Relaxed structures: KBe2BO3F2

In KBe2BO3F2, every K atom was replaced by Rb or Cs. Each began in the structure of KBe2BO3F2, and the atoms and the lattice relaxed within its symmetry.

KBe2BO3F2 (R32), relaxed in PBEsol (VASP):
{"group": "R32", "cell": {"a": 4.432, "c": 18.802}, "sites": [["B", "3b", 0, 0, 0.5], ["Be", "6c", 0, 0, 0.1973], ["F", "6c", 0, 0, 0.2787], ["K", "3a", 0, 0, 0], ["O", "9e", 0, 0.6899, 0.5]]}

RbBe2BO3F2 (R32), relaxed in PBEsol (VASP):
{"group": "R32", "cell": {"a": 4.448, "c": 19.81}, "sites": [["B", "3b", 0, 0, 0.5], ["Be", "6c", 0, 0, 0.1952], ["F", "6c", 0, 0, 0.2728], ["O", "9e", 0, 0.6906, 0.5], ["Rb", "3a", 0, 0, 0]]}

CsBe2BO3F2 (R32), relaxed in PBEsol (VASP):
{"group": "R32", "cell": {"a": 4.466, "c": 21.177}, "sites": [["B", "3b", 0, 0, 0.5], ["Be", "6c", 0, 0, 0.1928], ["Cs", "3a", 0, 0, 0], ["F", "6c", 0, 0, 0.2656], ["O", "9e", 0, 0.6914, 0.5]]}

RbBe2BO3F2 (R32), held on the lattice of KBe2BO3F2, relaxed in PBEsol (VASP):
{"group": "R32", "cell": {"a": 4.432, "c": 18.802}, "sites": [["B", "3b", 0, 0, 0.5], ["Be", "6c", 0, 0, 0.1966], ["F", "6c", 0, 0, 0.2776], ["O", "9e", 0, 0.6901, 0.5], ["Rb", "3a", 0, 0, 0]]}
